Crystal record: Rb2BaZn2S4 (P-1)

Rb2BaZn2S4 was built from Rb2CaZn2S4 (C2/m) by replacing Ca by Ba, then rearranging the Ba and Rb atoms into a pattern of space group P-1.

How was it computed?
The geometry is from r2SCAN (VASP, 520 eV cutoff) under symmetry constraints. Single-point runs followed with the hybrid HSE06 (VASP).

Computing times, on virtual CPUs of a shared Intel Xeon server
Method | k-points | One run
r2SCAN (VASP) | 3×3×3 | not given
r2SCAN (GPAW) | 3×3×3 | 10 min on 8 CPUs
mTASK (VASP) | 3×3×3 | not given
sX-LDA (VASP) | 2×2×2 | not given
HSE06 (VASP) | 2×2×2 | not given
One run is the wall time to compute the 18-atom cell from scratch, at fixed geometry with those k-points, plus any analysis of its bands, orbitals and charges, which differs between methods.

An atom moved by 1.9 Å as the cell relaxed, so its bonds may not be those that it was built with. The cell's proportions changed by 40% as it relaxed. The formation energy's elemental references include the S8 molecule.

What does the calculation predict?
Band gap (eV): r2SCAN gives 2.40, HSE06 gives 2.98
Formation energy (eV/atom): r2SCAN gives −1.410
Volume per atom (Å³): r2SCAN gives 28.14
Harmonic-mean electron mass (m_e): r2SCAN gives 0.309

In r2SCAN the gap is direct in this ordered cell; the valence edge is mainly S p; the conduction edge is mainly S s and Zn s. mTASK in the program VASP disagrees on the band gap, giving 4.03 eV.

What is known of its stability?
At 0 K, the machine-learned potential PET-MAD-S 1.6 finds no imaginary vibration in a supercell of 72 atoms. In r2SCAN another ordering, of space group P-1, lies 22 meV/atom lower.

Where are the atoms?
Triclinic, P-1 (No. 2), with a = 7.870 Å, b = 8.104 Å, c = 8.737 Å, α = 78.4°, β = 71.7°, γ = 74.9°
S 2i (0.126, 0.127, 0.335), 2i (0.144, 0.623, 0.329), 2i (0.289, 0.000, 0.736), 2i (0.712, 0.499, 0.252)
Rb 2i (0.006, 0.242, 0.000), 2i (0.457, 0.301, 0.097)
Zn 2i (0.053, 0.097, 0.624), 2i (0.055, 0.572, 0.628)
Ba 2i (0.581, 0.219, 0.555)